Relaxed structures: Ag3Au

In Ag3Au, every Ag atom was replaced by Cu, Pd or Pt. Each began in the structure of Ag3Au, and the atoms and the lattice relaxed within its symmetry.

Pt3Au (Pm-3m), relaxed in PBE (VASP):
{"group": "Pm-3m", "cell": {"a": 4.011}, "sites": [["Au", "1a", 0, 0, 0], ["Pt", "3c", 0, 0.5, 0.5]]}

Pd3Au (Pm-3m), held on the lattice of Ag3Au, relaxed in PBE (VASP):
{"group": "Pm-3m", "cell": {"a": 4.144}, "sites": [["Au", "1a", 0, 0, 0], ["Pd", "3c", 0, 0.5, 0.5]]}

Pd3Au (Pm-3m), held on the lattice of Ag3Au, relaxed in PBEsol (SIESTA):
{"group": "Pm-3m", "cell": {"a": 4.065}, "sites": [["Au", "1a", 0, 0, 0], ["Pd", "3c", 0, 0.5, 0.5]]}
